Relaxed structures: Ti6IrPd

In Ti6IrPd, every Ti atom was replaced by Zr, Nb or Ta. Each began in the structure of Ti6IrPd, and the atoms and the lattice relaxed within its symmetry.

Ti6IrPd (I4/mmm), relaxed in PBEsol (our DFT code):
{"group": "I4/mmm", "cell": {"a": 4.351, "c": 13.155}, "sites": [["Ir", "2a", 0, 0, 0], ["Pd", "2b", 0, 0, 0.5], ["Ti", "4e", 0, 0, 0.2488], ["Ti", "8g", 0, 0.5, 0.1192]]}

Ti6IrPd (I4/mmm), relaxed in rVV10 (VASP):
{"group": "I4/mmm", "cell": {"a": 4.425, "c": 13.351}, "sites": [["Ir", "2a", 0, 0, 0], ["Pd", "2b", 0, 0, 0.5], ["Ti", "4e", 0, 0, 0.2489], ["Ti", "8g", 0, 0.5, 0.1201]]}

Ti6IrPd (I4/mmm), relaxed in MS-B86bl (VASP):
{"group": "I4/mmm", "cell": {"a": 4.371, "c": 13.471}, "sites": [["Ir", "2a", 0, 0, 0], ["Pd", "2b", 0, 0, 0.5], ["Ti", "4e", 0, 0, 0.2483], ["Ti", "8g", 0, 0.5, 0.1174]]}

Ti6IrPd (I4/mmm), relaxed in r2SCAN+SOC (our DFT code):
{"group": "I4/mmm", "cell": {"a": 4.379, "c": 13.345}, "sites": [["Ir", "2a", 0, 0, 0], ["Pd", "2b", 0, 0, 0.5], ["Ti", "4e", 0, 0, 0.2485], ["Ti", "8g", 0, 0.5, 0.1183]]}

Ti6IrPd (I4/mmm), relaxed in HSE12s (our DFT code):
{"group": "I4/mmm", "cell": {"a": 4.322, "c": 13.627}, "sites": [["Ir", "2a", 0, 0, 0], ["Pd", "2b", 0, 0, 0.5], ["Ti", "4e", 0, 0, 0.2478], ["Ti", "8g", 0, 0.5, 0.1175]]}

Ti6IrPd (I4/mmm), relaxed in HSE06 (our DFT code):
{"group": "I4/mmm", "cell": {"a": 4.334, "c": 13.56}, "sites": [["Ir", "2a", 0, 0, 0], ["Pd", "2b", 0, 0, 0.5], ["Ti", "4e", 0, 0, 0.2479], ["Ti", "8g", 0, 0.5, 0.118]]}

Zr6IrPd (I4/mmm), relaxed in PBEsol (our DFT code):
{"group": "I4/mmm", "cell": {"a": 4.662, "c": 14.575}, "sites": [["Ir", "2a", 0, 0, 0], ["Pd", "2b", 0, 0, 0.5], ["Zr", "4e", 0, 0, 0.2493], ["Zr", "8g", 0, 0.5, 0.111]]}

Zr6IrPd (I4/mmm), relaxed in rVV10 (VASP):
{"group": "I4/mmm", "cell": {"a": 4.747, "c": 14.919}, "sites": [["Ir", "2a", 0, 0, 0], ["Pd", "2b", 0, 0, 0.5], ["Zr", "4e", 0, 0, 0.2496], ["Zr", "8g", 0, 0.5, 0.1113]]}

Zr6IrPd (I4/mmm), relaxed in MS-B86bl (VASP):
{"group": "I4/mmm", "cell": {"a": 4.694, "c": 14.837}, "sites": [["Ir", "2a", 0, 0, 0], ["Pd", "2b", 0, 0, 0.5], ["Zr", "4e", 0, 0, 0.2495], ["Zr", "8g", 0, 0.5, 0.1098]]}

Zr6IrPd (I4/mmm), relaxed in r2SCAN+SOC (our DFT code):
{"group": "I4/mmm", "cell": {"a": 4.701, "c": 14.847}, "sites": [["Ir", "2a", 0, 0, 0], ["Pd", "2b", 0, 0, 0.5], ["Zr", "4e", 0, 0, 0.2492], ["Zr", "8g", 0, 0.5, 0.1101]]}

Zr6IrPd (I4/mmm), relaxed in HSE12s (our DFT code):
{"group": "I4/mmm", "cell": {"a": 4.669, "c": 15.043}, "sites": [["Ir", "2a", 0, 0, 0], ["Pd", "2b", 0, 0, 0.5], ["Zr", "4e", 0, 0, 0.2493], ["Zr", "8g", 0, 0.5, 0.1094]]}

Zr6IrPd (I4/mmm), relaxed in HSE06 (our DFT code):
{"group": "I4/mmm", "cell": {"a": 4.669, "c": 15.011}, "sites": [["Ir", "2a", 0, 0, 0], ["Pd", "2b", 0, 0, 0.5], ["Zr", "4e", 0, 0, 0.2493], ["Zr", "8g", 0, 0.5, 0.1097]]}

Nb6IrPd (I4/mmm), relaxed in PBEsol (our DFT code):
{"group": "I4/mmm", "cell": {"a": 4.617, "c": 12.563}, "sites": [["Ir", "2a", 0, 0, 0], ["Nb", "4e", 0, 0, 0.2499], ["Nb", "8g", 0, 0.5, 0.1251], ["Pd", "2b", 0, 0, 0.5]]}

Nb6IrPd (I4/mmm), relaxed in rVV10 (VASP):
{"group": "I4/mmm", "cell": {"a": 4.7, "c": 12.828}, "sites": [["Ir", "2a", 0, 0, 0], ["Nb", "4e", 0, 0, 0.2499], ["Nb", "8g", 0, 0.5, 0.1252], ["Pd", "2b", 0, 0, 0.5]]}

Nb6IrPd (I4/mmm), relaxed in r2SCAN+SOC (our DFT code):
{"group": "I4/mmm", "cell": {"a": 4.652, "c": 12.672}, "sites": [["Ir", "2a", 0, 0, 0], ["Nb", "4e", 0, 0, 0.2494], ["Nb", "8g", 0, 0.5, 0.1247], ["Pd", "2b", 0, 0, 0.5]]}

Nb6IrPd (I4/mmm), relaxed in HSE12s (our DFT code):
{"group": "I4/mmm", "cell": {"a": 4.624, "c": 12.646}, "sites": [["Ir", "2a", 0, 0, 0], ["Nb", "4e", 0, 0, 0.2492], ["Nb", "8g", 0, 0.5, 0.125], ["Pd", "2b", 0, 0, 0.5]]}

Nb6IrPd (I4/mmm), relaxed in HSE06 (our DFT code):
{"group": "I4/mmm", "cell": {"a": 4.628, "c": 12.662}, "sites": [["Ir", "2a", 0, 0, 0], ["Nb", "4e", 0, 0, 0.2494], ["Nb", "8g", 0, 0.5, 0.1253], ["Pd", "2b", 0, 0, 0.5]]}

Ta6IrPd (I4/mmm), relaxed in PBEsol (our DFT code):
{"group": "I4/mmm", "cell": {"a": 4.616, "c": 12.618}, "sites": [["Ir", "2a", 0, 0, 0], ["Pd", "2b", 0, 0, 0.5], ["Ta", "4e", 0, 0, 0.2495], ["Ta", "8g", 0, 0.5, 0.1237]]}

Ta6IrPd (I4/mmm), relaxed in rVV10 (VASP):
{"group": "I4/mmm", "cell": {"a": 4.697, "c": 12.912}, "sites": [["Ir", "2a", 0, 0, 0], ["Pd", "2b", 0, 0, 0.5], ["Ta", "4e", 0, 0, 0.2495], ["Ta", "8g", 0, 0.5, 0.1238]]}

Ta6IrPd (I4/mmm), relaxed in r2SCAN+SOC (our DFT code):
{"group": "I4/mmm", "cell": {"a": 4.632, "c": 12.739}, "sites": [["Ir", "2a", 0, 0, 0], ["Pd", "2b", 0, 0, 0.5], ["Ta", "4e", 0, 0, 0.2491], ["Ta", "8g", 0, 0.5, 0.1232]]}

Ta6IrPd (I4/mmm), relaxed in HSE12s (our DFT code):
{"group": "I4/mmm", "cell": {"a": 4.613, "c": 12.817}, "sites": [["Ir", "2a", 0, 0, 0], ["Pd", "2b", 0, 0, 0.5], ["Ta", "4e", 0, 0, 0.249], ["Ta", "8g", 0, 0.5, 0.1231]]}

Ta6IrPd (I4/mmm), relaxed in HSE06 (our DFT code):
{"group": "I4/mmm", "cell": {"a": 4.618, "c": 12.814}, "sites": [["Ir", "2a", 0, 0, 0], ["Pd", "2b", 0, 0, 0.5], ["Ta", "4e", 0, 0, 0.2491], ["Ta", "8g", 0, 0.5, 0.1234]]}

Zr6IrPd (I4/mmm), held on the lattice of Ti6IrPd, relaxed in r2SCAN (our DFT code):
{"group": "I4/mmm", "cell": {"a": 4.378, "c": 13.352}, "sites": [["Ir", "2a", 0, 0, 0], ["Pd", "2b", 0, 0, 0.5], ["Zr", "4e", 0, 0, 0.2492], ["Zr", "8g", 0, 0.5, 0.1171]]}

Zr6IrPd (I4/mmm), held on the lattice of Ti6IrPd, relaxed in PBEsol (our DFT code):
{"group": "I4/mmm", "cell": {"a": 4.351, "c": 13.155}, "sites": [["Ir", "2a", 0, 0, 0], ["Pd", "2b", 0, 0, 0.5], ["Zr", "4e", 0, 0, 0.2492], ["Zr", "8g", 0, 0.5, 0.118]]}

Zr6IrPd (I4/mmm), held on the lattice of Ti6IrPd, relaxed in rVV10 (VASP):
{"group": "I4/mmm", "cell": {"a": 4.425, "c": 13.351}, "sites": [["Ir", "2a", 0, 0, 0], ["Pd", "2b", 0, 0, 0.5], ["Zr", "4e", 0, 0, 0.2494], ["Zr", "8g", 0, 0.5, 0.1176]]}

Zr6IrPd (I4/mmm), held on the lattice of Ti6IrPd, relaxed in r2SCAN+SOC (our DFT code):
{"group": "I4/mmm", "cell": {"a": 4.379, "c": 13.345}, "sites": [["Ir", "2a", 0, 0, 0], ["Pd", "2b", 0, 0, 0.5], ["Zr", "4e", 0, 0, 0.249], ["Zr", "8g", 0, 0.5, 0.1171]]}

Zr6IrPd (I4/mmm), held on the lattice of Ti6IrPd, relaxed in HSE12s (our DFT code):
{"group": "I4/mmm", "cell": {"a": 4.322, "c": 13.63}, "sites": [["Ir", "2a", 0, 0, 0], ["Pd", "2b", 0, 0, 0.5], ["Zr", "4e", 0, 0, 0.2482], ["Zr", "8g", 0, 0.5, 0.1158]]}

Zr6IrPd (I4/mmm), held on the lattice of Ti6IrPd, relaxed in HSE06 (our DFT code):
{"group": "I4/mmm", "cell": {"a": 4.334, "c": 13.563}, "sites": [["Ir", "2a", 0, 0, 0], ["Pd", "2b", 0, 0, 0.5], ["Zr", "4e", 0, 0, 0.2483], ["Zr", "8g", 0, 0.5, 0.1162]]}
